Relaxed structures: Zr3Ti4N7

In Zr3Ti4N7, every Zr atom was replaced by Mo or Hf. Each began in the structure of Zr3Ti4N7, and the atoms and the lattice relaxed within its symmetry.

Mo3Ti4N7 (C2/m), held on the lattice of Zr3Ti4N7, relaxed in PBEsol:
{"group": "C2/m", "cell": {"a": 10.247, "b": 3.088, "c": 9.285, "beta": 95.78}, "sites": [["Mo", "2c", 0, 0, 0.5], ["Mo", "4i", 0.1628, 0, 0.0616], ["N", "2b", 0, 0.5, 0], ["N", "4i", 0.0737, 0, 0.28], ["N", "4i", 0.1492, 0.5, 0.5728], ["N", "4i", 0.2066, 0, 0.8445], ["Ti", "4i", 0.0659, 0.5, 0.7691], ["Ti", "4i", 0.2021, 0.5, 0.3629]]}
